RbV3O6F (R-3)

The starting structure is that of KTe3O6F (R-3), with Te replaced by V, and K replaced by Rb.

Method
VASP relaxed the atoms and the lattice in PBE+U, with PBE PAW potentials (O, F, V_pv, Rb_sv), a 520 eV cutoff, Gaussian smearing of 0.05 eV, U = 3.25 eV on V d and 4×4×4 k-points along the computed cell's own vectors. r2SCAN was run once at that geometry, with no U, from the same starting spins. The spins are collinear and spin–orbit coupling is left out, so no moment has an orbital part. An atom's moment is the part within a sphere round it, so the atoms' moments needn't add up to the cell's. In a test, such moments on V to Ni lay typically 0.2 to 0.4 μB from measured ordered moments. In a test, a search of spin orders like the one below ended with antiparallel spins for three in four known antiferromagnets, and with parallel ones for seven in eight ferromagnets.

Computing times, on virtual CPUs of a shared Intel Xeon server
Method | k-points | Work | Runs | Total CPU time
PBE+U (VASP) | 4×4×4 | 1 cell of 22 atoms, relaxed | 4 | 3 h
r2SCAN (VASP) | 4×4×4 | 1 cell of 22 atoms, fixed geometry | 1 | 69 min
A total includes any relaxation, mostly from another method's geometry, and further runs for band edges, spin states, other properties or references, whose cells and meshes can differ.

A machine-learned potential finds that the relaxed structure, once disturbed, distorts and gains about 13 meV per atom or more. The atoms moved far, or the cell changed much in shape, as it relaxed. So its bonds may not be those of the starting structure. The PBE+U formation energy is against the pure elements, each relaxed by the same method but with no U on V. It includes the fitted corrections of Wang et al. (2021) that the Materials Project uses: −0.687 eV for each O, −0.462 eV for each F and −1.700 eV for each V. In a test on known compounds, such values lay typically 0.05 eV per atom from measured enthalpies, and over 0.18 in one case of ten. It doesn't show whether the crystal is stable against other compounds.

Results
Net spin moment of the 22-atom cell: PBE+U gives 6.00 μB, r2SCAN gives 6.00 μB
Formation energy: PBE+U gives −2.469 eV/atom
Volume: PBE+U gives 12.05 Å³ per atom

In PBE+U the state given has parallel spins, and a gap at the computed k-points. Its spins started with sizes of 3 μB on V. The crystal was first relaxed from a start with parallel spins, and two other patterns of signs were then tried at that geometry. The first state is the one given. The nearest other had antiparallel spins that don't cancel, with a net moment of 4.00 μB for this cell, and lay 12 meV per atom of V above it. An order that wasn't tried may lie lower. The relaxation kept the symmetry of the atoms and their starting spins. Any distortions of under 0.02 Å were then averaged out.

Structure
The crystal is trigonal (R-3). Its 22-atom cell in POSCAR format:
RbV3O6F
1.0
4.6157 2.6649 3.5913
-4.6157 2.6649 3.5913
0 -5.3297 3.5913
O F V Rb
12 2 6 2
Direct
0.4212 0.3472 0.8777
0.8777 0.4212 0.3472
0.6528 0.1223 0.5788
0.3472 0.8777 0.4212
0.0966 0.1664 0.6316
0.6316 0.0966 0.1664
0.1664 0.6316 0.0966
0.5788 0.6528 0.1223
0.9034 0.8336 0.3684
0.8336 0.3684 0.9034
0.3684 0.9034 0.8336
0.1223 0.5788 0.6528
0.6223 0.6223 0.6223
0.3777 0.3777 0.3777
0.8769 0.3564 0.63
0.6436 0.37 0.1231
0.37 0.1231 0.6436
0.3564 0.63 0.8769
0.63 0.8769 0.3564
0.1231 0.6436 0.37
0.1415 0.1415 0.1415
0.8585 0.8585 0.8585

Spin moments in μB, in the same order of atoms:
PBE+U: −0.05 −0.05 −0.05 −0.05 −0.09 −0.09 −0.09 −0.05 −0.09 −0.09 −0.09 −0.05 0.00 0.00 1.10 1.10 1.10 1.10 1.10 1.10 0.00 0.00
r2SCAN: −0.05 −0.05 −0.05 −0.05 −0.12 −0.12 −0.12 −0.05 −0.12 −0.12 −0.12 −0.05 0.00 0.00 1.12 1.12 1.12 1.12 1.12 1.12 0.00 0.00